Relaxed structures: TaMoS3Te

In TaMoS3Te, one S atom in 12 (site 1 of 6) was replaced by N, Cl or As. All runs used one cell of 24 atoms, in which the atoms and the lattice relaxed.

TaMoS3Te (Pm), relaxed in r2SCAN+D3(BJ) (our DFT code):
{"group": "Pm", "cell": {"a": 5.776, "b": 3.283, "c": 13.147, "beta": 92.39}, "sites": [["Mo", "1a", 0.2021, 0, 0.7306], ["Mo", "1b", 0.6872, 0.5, 0.7312], ["S", "1a", 0.1271, 0, 0.1507], ["S", "1a", 0.1525, 0, 0.3919], ["S", "1a", 0.8519, 0, 0.6202], ["S", "1b", 0.3507, 0.5, 0.6141], ["S", "1b", 0.3727, 0.5, 0.8455], ["S", "1b", 0.6467, 0.5, 0.3819], ["Ta", "1a", 0.8222, 0, 0.2726], ["Ta", "1b", 0.2904, 0.5, 0.2698], ["Te", "1a", 0.8787, 0, 0.8759], ["Te", "1b", 0.6178, 0.5, 0.1156]]}

TaMoS3Te (Pm), relaxed in rVV10 (our DFT code):
{"group": "Pm", "cell": {"a": 5.853, "b": 3.332, "c": 13.239, "beta": 92.82}, "sites": [["Mo", "1a", 0.2051, 0, 0.7305], ["Mo", "1b", 0.6902, 0.5, 0.7311], ["S", "1a", 0.1218, 0, 0.1502], ["S", "1a", 0.1514, 0, 0.3926], ["S", "1a", 0.8528, 0, 0.6194], ["S", "1b", 0.3517, 0.5, 0.6131], ["S", "1b", 0.3775, 0.5, 0.8463], ["S", "1b", 0.6463, 0.5, 0.3831], ["Ta", "1a", 0.8174, 0, 0.2727], ["Ta", "1b", 0.2889, 0.5, 0.2697], ["Te", "1a", 0.8845, 0, 0.878], ["Te", "1b", 0.6123, 0.5, 0.1132]]}

TaMoS3Te (Pm), relaxed in vdW-DF3-opt2 (Quantum ESPRESSO):
{"group": "Pm", "cell": {"a": 5.762, "b": 3.276, "c": 13.115, "beta": 92.68}, "sites": [["Mo", "1a", 0.2032, 0, 0.7301], ["Mo", "1b", 0.6886, 0.5, 0.7307], ["S", "1a", 0.1237, 0, 0.1502], ["S", "1a", 0.1513, 0, 0.393], ["S", "1a", 0.8515, 0, 0.6185], ["S", "1b", 0.3509, 0.5, 0.6124], ["S", "1b", 0.3755, 0.5, 0.8463], ["S", "1b", 0.6488, 0.5, 0.3851], ["Ta", "1a", 0.8166, 0, 0.2727], ["Ta", "1b", 0.2931, 0.5, 0.2701], ["Te", "1a", 0.8824, 0, 0.8785], ["Te", "1b", 0.6143, 0.5, 0.1121]]}

TaMoS3Te (Pm), relaxed in HSE06+D3(BJ) (our DFT code):
{"group": "Pm", "cell": {"a": 5.675, "b": 3.215, "c": 12.64, "beta": 92.24}, "sites": [["Mo", "1a", 0.1974, 0, 0.7315], ["Mo", "1b", 0.6834, 0.5, 0.7325], ["S", "1a", 0.1315, 0, 0.1436], ["S", "1a", 0.1558, 0, 0.3958], ["S", "1a", 0.848, 0, 0.6167], ["S", "1b", 0.3476, 0.5, 0.6112], ["S", "1b", 0.3674, 0.5, 0.8513], ["S", "1b", 0.6502, 0.5, 0.3872], ["Ta", "1a", 0.8262, 0, 0.2716], ["Ta", "1b", 0.2956, 0.5, 0.2685], ["Te", "1a", 0.8749, 0, 0.8821], ["Te", "1b", 0.6219, 0.5, 0.108]]}

TaMoS3Te (Pm), relaxed in optB88-vdW (CP2K):
{"group": "Pm", "cell": {"a": 5.833, "b": 3.33, "c": 13.357, "beta": 93.64}, "sites": [["Mo", "1a", 0.2087, 0, 0.7293], ["Mo", "1b", 0.6943, 0.5, 0.7298], ["S", "1a", 0.1144, 0, 0.1537], ["S", "1a", 0.1513, 0, 0.3916], ["S", "1a", 0.8528, 0, 0.6188], ["S", "1b", 0.3515, 0.5, 0.6127], ["S", "1b", 0.3854, 0.5, 0.844], ["S", "1b", 0.6466, 0.5, 0.3823], ["Ta", "1a", 0.8132, 0, 0.2737], ["Ta", "1b", 0.2854, 0.5, 0.2712], ["Te", "1a", 0.8926, 0, 0.8762], ["Te", "1b", 0.6038, 0.5, 0.1167]]}

N substituting for S (site 1 of 6) in TaMoS3Te (Pm), 1 in 12, relaxed in r2SCAN+D3(BJ) (our DFT code):
24
Lattice="0 -6.5408 0 5.7137 -3.2704 0.156 0.3646 3.2704 13.1921" pbc="T T T"
Te 2.333 -4.908 1.525
Te 2.333 -1.633 1.525
S 5.145 -6.541 2.192
S 5.148 -3.27 2.186
Ta 1.29 -3.27 3.612
Ta 1.282 0 3.617
Ta 4.126 -4.903 3.686
Ta 4.126 -1.638 3.686
S 2.164 -4.903 5.154
S 2.164 -1.637 5.154
S 5.06 -6.541 5.266
S 5.061 -3.27 5.269
S 3.885 -4.894 8.143
S 3.885 -1.647 8.143
S 1.033 -3.27 8.151
N 1.015 0 8.752
Mo 1.917 -5.002 9.627
Mo 1.917 -1.539 9.627
Mo 4.755 -6.541 9.679
Mo 4.877 -3.27 9.707
S 3.791 -4.892 11.146
S 3.791 -1.649 11.146
Te 0.927 -3.27 11.493
Te 0.913 0 11.69

N substituting for S (site 1 of 6) in TaMoS3Te (Pm), 1 in 12, relaxed in rVV10 (our DFT code):
24
Lattice="0 -6.6363 0 5.7896 -3.3182 0.1793 0.4209 3.3182 13.2773" pbc="T T T"
Te 2.393 -4.979 1.518
Te 2.393 -1.657 1.518
S 5.24 -6.636 2.21
S 5.244 -3.318 2.203
Ta 1.323 -3.318 3.64
Ta 1.317 0 3.646
Ta 4.209 -4.975 3.724
Ta 4.209 -1.661 3.724
S 2.213 -4.975 5.206
S 2.213 -1.661 5.206
S 5.142 -6.636 5.336
S 5.142 -3.318 5.338
S 3.974 -4.965 8.194
S 1.084 -3.318 8.196
S 3.974 -1.671 8.194
N 1.062 0 8.815
Mo 1.972 -5.075 9.693
Mo 1.972 -1.561 9.693
Mo 4.848 -6.636 9.756
Mo 4.968 -3.318 9.788
S 3.866 -4.965 11.242
S 3.866 -1.671 11.242
Te 0.96 -3.318 11.597
Te 0.942 0 11.803

N substituting for S (site 1 of 6) in TaMoS3Te (Pm), 1 in 12, relaxed in vdW-DF3-opt2 (Quantum ESPRESSO):
24
Lattice="0 -6.5281 0 5.705 -3.264 0.1645 0.3848 3.264 13.152" pbc="T T T"
Te 2.341 -4.898 1.485
Te 2.341 -1.63 1.485
S 5.144 -6.528 2.167
S 5.148 -3.264 2.165
Ta 1.285 -3.264 3.6
Ta 1.285 0 3.609
Ta 4.126 -4.896 3.679
Ta 4.126 -1.632 3.679
S 2.166 -4.892 5.167
S 2.166 -1.637 5.167
S 5.057 -6.528 5.281
S 5.055 -3.264 5.28
S 3.897 -4.885 8.108
S 1.05 -3.264 8.108
S 3.897 -1.643 8.108
N 1.033 0 8.714
Mo 1.933 -4.988 9.597
Mo 1.933 -1.541 9.597
Mo 4.765 -6.528 9.658
Mo 4.879 -3.264 9.683
S 3.798 -4.884 11.136
S 3.798 -1.644 11.136
Te 0.937 -3.264 11.497
Te 0.918 0 11.69

N substituting for S (site 1 of 6) in TaMoS3Te (Pm), 1 in 12, relaxed in HSE06+D3(BJ) (our DFT code):
24
Lattice="0 -6.4033 0 5.6188 -3.2017 0.1385 0.3321 3.2017 12.6789" pbc="T T T"
Te 2.253 -4.808 1.352
Te 2.253 -1.595 1.352
S 5.014 -6.403 2.019
S 5.014 -3.202 2.003
Ta 3.99 -4.798 3.518
Ta 1.246 -3.202 3.455
Ta 3.99 -1.605 3.518
Ta 1.211 0 3.457
S 2.079 -4.803 5.026
S 2.079 -1.6 5.026
S 4.937 -6.403 5.09
S 4.94 -3.202 5.098
S 3.834 -4.793 7.785
S 1.029 -3.202 7.787
S 3.834 -1.61 7.785
N 1.015 0 8.371
Mo 4.7 -6.403 9.312
Mo 1.908 -4.889 9.267
Mo 4.817 -3.202 9.328
Mo 1.908 -1.514 9.267
S 3.756 -4.787 10.781
S 3.756 -1.617 10.781
Te 0.932 -3.202 11.129
Te 0.915 0 11.301

N substituting for S (site 1 of 6) in TaMoS3Te (Pm), 1 in 12, relaxed in optB88-vdW (CP2K):
24
Lattice="0 -6.6333 0 5.7696 -3.3166 0.2324 0.5392 3.3166 13.3936" pbc="T T T"
Te 2.485 -4.976 1.606
Te 2.485 -1.657 1.606
S 5.319 -6.633 2.326
S 5.322 -3.317 2.31
Ta 1.405 -3.317 3.703
Ta 1.389 0 3.703
Ta 4.285 -4.968 3.814
Ta 4.285 -1.665 3.814
S 2.278 -4.976 5.251
S 2.278 -1.658 5.251
S 5.194 -6.633 5.417
S 5.197 -3.317 5.423
S 4.01 -4.963 8.295
S 1.129 -3.317 8.268
S 4.01 -1.67 8.295
N 1.103 0 8.874
Mo 1.997 -5.076 9.774
Mo 1.997 -1.557 9.774
Mo 4.867 -6.633 9.867
Mo 4.989 -3.317 9.9
S 3.872 -4.963 11.34
S 3.872 -1.67 11.34
Te 0.976 -3.317 11.675
Te 0.959 0 11.883

Cl substituting for S (site 1 of 6) in TaMoS3Te (Pm), 1 in 12, relaxed in r2SCAN+D3(BJ) (our DFT code):
24
Lattice="0 -6.6067 0 5.7987 -3.3034 0.1035 0.2579 3.3034 12.972" pbc="T T T"
Te 2.199 -4.953 1.532
Te 2.199 -1.653 1.532
S 5.059 -6.607 1.984
S 5.057 -3.303 2.037
Ta 1.038 -3.303 3.516
Ta 1.104 0 3.537
Ta 4.152 -4.987 3.558
Ta 4.152 -1.62 3.558
S 2.124 -4.942 4.985
S 2.124 -1.665 4.985
S 4.986 -3.303 5.147
S 4.997 -6.607 5.189
S 3.953 -4.961 8.037
S 3.953 -1.646 8.037
Cl 1.043 0 7.996
S 1.039 -3.303 8.086
Mo 2.071 -4.926 9.531
Mo 2.071 -1.68 9.531
Mo 4.83 -6.607 9.596
Mo 4.796 -3.303 9.565
S 3.891 -4.938 11.081
S 3.891 -1.669 11.081
Te 0.98 -3.303 11.426
Te 0.967 0 11.377

Cl substituting for S (site 1 of 6) in TaMoS3Te (Pm), 1 in 12, relaxed in rVV10 (our DFT code):
24
Lattice="0 -6.6997 0 5.8768 -3.3499 0.1252 0.3079 3.3499 13.0822" pbc="T T T"
Te 2.27 -5.023 1.53
Te 2.27 -1.676 1.53
S 5.167 -6.7 2.038
S 5.167 -3.35 2.05
Ta 4.238 -5.032 3.606
Ta 1.115 -3.35 3.566
Ta 4.238 -1.668 3.606
Ta 1.13 0 3.57
S 2.18 -5.021 5.05
S 2.18 -1.678 5.05
S 5.088 -6.7 5.249
S 5.084 -3.35 5.239
S 4.024 -5.031 8.102
S 1.071 -3.35 8.145
S 4.024 -1.669 8.102
Cl 1.076 0 8.051
Mo 2.115 -4.994 9.614
Mo 2.115 -1.706 9.614
Mo 4.906 -6.7 9.69
Mo 4.872 -3.35 9.658
S 3.952 -5.008 11.194
S 3.952 -1.692 11.194
Te 0.997 -3.35 11.547
Te 0.986 0 11.496

Cl substituting for S (site 1 of 6) in TaMoS3Te (Pm), 1 in 12, relaxed in vdW-DF3-opt2 (Quantum ESPRESSO):
24
Lattice="0 -6.5706 0 5.7801 -3.2853 0.1164 0.2866 3.2853 12.939" pbc="T T T"
Te 2.224 -4.926 1.482
Te 2.224 -1.644 1.482
S 5.072 -6.571 2
S 5.073 -3.285 2.015
Ta 1.094 -3.285 3.527
Ta 1.114 0 3.531
Ta 4.142 -4.937 3.56
Ta 4.142 -1.634 3.56
S 2.125 -4.923 5.023
S 2.125 -1.647 5.023
S 5 -6.571 5.194
S 4.996 -3.285 5.181
S 3.95 -4.934 7.995
S 1.048 -3.285 8.035
S 3.95 -1.636 7.995
Cl 1.053 0 7.961
Mo 2.069 -4.902 9.504
Mo 4.797 -3.285 9.544
Mo 2.069 -1.668 9.504
Mo 4.826 -6.571 9.574
S 3.883 -4.91 11.073
S 3.883 -1.66 11.073
Te 0.976 -3.285 11.436
Te 0.965 0 11.394

Cl substituting for S (site 1 of 6) in TaMoS3Te (Pm), 1 in 12, relaxed in HSE06+D3(BJ) (our DFT code):
24
Lattice="0 -6.4508 0 5.6788 -3.2254 0.0981 0.2494 3.2254 12.4785" pbc="T T T"
Te 2.151 -4.831 1.366
Te 2.151 -1.62 1.366
S 4.945 -6.451 1.814
S 4.947 -3.225 1.881
Ta 4.039 -4.879 3.404
Ta 1.001 -3.225 3.376
Ta 4.039 -1.572 3.404
Ta 1.1 0 3.392
S 2.061 -4.82 4.878
S 2.061 -1.631 4.878
S 4.882 -6.451 5.046
S 4.874 -3.225 4.99
S 3.875 -4.844 7.686
S 1.026 -3.225 7.718
S 3.875 -1.607 7.686
Cl 1.032 0 7.653
Mo 4.75 -6.451 9.235
Mo 2.02 -4.818 9.184
Mo 4.728 -3.225 9.207
Mo 2.02 -1.633 9.184
S 3.823 -4.819 10.726
S 3.823 -1.632 10.726
Te 0.951 0 11.044
Te 0.962 -3.225 11.077

Cl substituting for S (site 1 of 6) in TaMoS3Te (Pm), 1 in 12, relaxed in optB88-vdW (CP2K):
24
Lattice="0 -6.7015 0 5.857 -3.3508 0.1598 0.3828 3.3508 13.1754" pbc="T T T"
Te 2.314 -5.025 1.6
Te 2.314 -1.676 1.6
S 5.202 -6.702 2.128
S 5.201 -3.351 2.142
Ta 1.159 -3.351 3.612
Ta 1.176 0 3.617
Ta 4.265 -5.035 3.675
Ta 4.265 -1.667 3.675
S 2.204 -5.022 5.088
S 2.204 -1.679 5.088
S 5.105 -6.702 5.303
S 5.102 -3.351 5.292
Cl 1.116 0 8.105
S 4.054 -5.031 8.174
S 1.11 -3.351 8.198
S 4.054 -1.67 8.174
Mo 2.14 -4.995 9.675
Mo 4.887 -3.351 9.738
Mo 2.14 -1.707 9.675
Mo 4.922 -6.702 9.769
S 3.96 -5.01 11.266
S 3.96 -1.691 11.266
Te 1.016 -3.351 11.609
Te 1.006 0 11.553

As substituting for S (site 1 of 6) in TaMoS3Te (Pm), 1 in 12, relaxed in r2SCAN+D3(BJ) (our DFT code):
24
Lattice="0 -6.6287 0 5.8147 -3.3144 0.0992 0.2486 3.3144 13.0152" pbc="T T T"
Te 2.237 -4.968 1.545
Te 2.237 -1.661 1.545
S 5.102 -6.629 2.024
S 5.097 -3.314 2.061
Ta 4.194 -4.994 3.584
Ta 1.076 -3.314 3.556
Ta 4.194 -1.635 3.584
Ta 1.129 0 3.559
S 2.156 -4.966 5.006
S 2.156 -1.663 5.006
S 5.036 -6.629 5.212
S 5.032 -3.314 5.176
As 1.009 0 7.981
S 3.923 -4.97 8.068
S 1.008 -3.314 8.111
S 3.923 -1.659 8.068
Mo 4.821 -6.629 9.584
Mo 2.014 -4.948 9.554
Mo 4.793 -3.314 9.597
Mo 2.014 -1.681 9.554
S 3.875 -4.988 11.085
S 3.875 -1.64 11.085
Te 0.922 -3.314 11.44
Te 0.937 0 11.387

As substituting for S (site 1 of 6) in TaMoS3Te (Pm), 1 in 12, relaxed in rVV10 (our DFT code):
24
Lattice="0 -6.7255 0 5.8909 -3.3627 0.1399 0.3414 3.3627 13.1111" pbc="T T T"
Te 2.294 -5.041 1.543
Te 2.294 -1.684 1.543
S 5.196 -6.725 2.079
S 5.191 -3.363 2.09
Ta 4.26 -5.052 3.637
Ta 1.131 -3.363 3.599
Ta 4.26 -1.674 3.637
Ta 1.147 0 3.586
S 2.189 -5.045 5.069
S 2.189 -1.68 5.069
S 5.105 -6.725 5.284
S 5.105 -3.363 5.266
As 1.111 0 8.014
S 4.057 -5.044 8.144
S 4.057 -1.682 8.144
S 1.103 -3.363 8.171
Mo 2.115 -5.02 9.64
Mo 2.115 -1.706 9.64
Mo 4.957 -6.725 9.69
Mo 4.928 -3.363 9.699
S 3.99 -5.06 11.205
S 3.99 -1.666 11.205
Te 1.008 0 11.5
Te 0.994 -3.363 11.56

As substituting for S (site 1 of 6) in TaMoS3Te (Pm), 1 in 12, relaxed in vdW-DF3-opt2 (Quantum ESPRESSO):
24
Lattice="0 -6.6072 0 5.7983 -3.3036 0.1137 0.281 3.3036 12.9798" pbc="T T T"
Te 2.253 -4.949 1.492
Te 2.253 -1.658 1.492
S 5.109 -6.607 2.03
S 5.104 -3.304 2.05
Ta 1.157 0 3.538
Ta 4.175 -4.968 3.587
Ta 1.116 -3.304 3.555
Ta 4.175 -1.639 3.587
S 2.148 -4.957 5.036
S 2.148 -1.65 5.036
S 5.04 -6.607 5.22
S 5.043 -3.304 5.191
As 1.033 0 7.915
S 3.931 -4.954 8.04
S 3.931 -1.653 8.04
S 1.029 -3.304 8.072
Mo 2.027 -4.931 9.534
Mo 2.027 -1.676 9.534
Mo 4.828 -6.607 9.573
Mo 4.798 -3.304 9.584
S 3.878 -4.971 11.083
S 3.878 -1.636 11.083
Te 0.944 0 11.396
Te 0.931 -3.304 11.453

As substituting for S (site 1 of 6) in TaMoS3Te (Pm), 1 in 12, relaxed in HSE06+D3(BJ) (our DFT code):
24
Lattice="0 -6.4708 0 5.7029 -3.2354 0.1466 0.3588 3.2354 12.4946" pbc="T T T"
Te 2.171 -4.835 1.374
Te 2.171 -1.636 1.374
S 4.972 -6.471 1.91
S 4.97 -3.235 1.965
Ta 1.003 -3.235 3.422
Ta 1.144 0 3.39
Ta 4.017 -4.88 3.464
Ta 4.017 -1.591 3.464
S 2.03 -4.848 4.925
S 2.03 -1.623 4.925
S 4.89 -3.235 5.025
S 4.895 -6.471 5.101
As 1.179 0 7.599
S 4.013 -4.855 7.738
S 1.166 -3.235 7.746
S 4.013 -1.615 7.738
Mo 2.139 -4.832 9.211
Mo 2.139 -1.639 9.211
Mo 4.894 -6.471 9.261
Mo 4.872 -3.235 9.255
S 3.957 -4.865 10.752
S 3.957 -1.606 10.752
Te 1.056 0 11.019
Te 1.044 -3.235 11.073

As substituting for S (site 1 of 6) in TaMoS3Te (Pm), 1 in 12, relaxed in optB88-vdW (CP2K):
24
Lattice="0 -6.729 0 5.8684 -3.3645 0.1608 0.3852 3.3645 13.2334" pbc="T T T"
Te 2.369 -5.044 1.617
Te 2.369 -1.685 1.617
S 5.261 -6.729 2.163
S 5.257 -3.364 2.184
Ta 1.204 -3.365 3.647
Ta 1.237 0 3.644
Ta 4.319 -5.059 3.708
Ta 4.319 -1.67 3.708
S 2.251 -5.044 5.113
S 2.251 -1.685 5.113
S 5.161 -6.729 5.341
S 5.157 -3.364 5.316
As 1.077 0 8.09
S 4.016 -5.046 8.225
S 1.072 -3.364 8.238
S 4.016 -1.683 8.225
Mo 2.069 -5.022 9.712
Mo 2.069 -1.707 9.712
Mo 4.907 -6.729 9.776
Mo 4.876 -3.365 9.788
S 3.933 -5.063 11.285
S 3.933 -1.666 11.285
Te 0.953 -3.364 11.64
Te 0.966 0 11.585
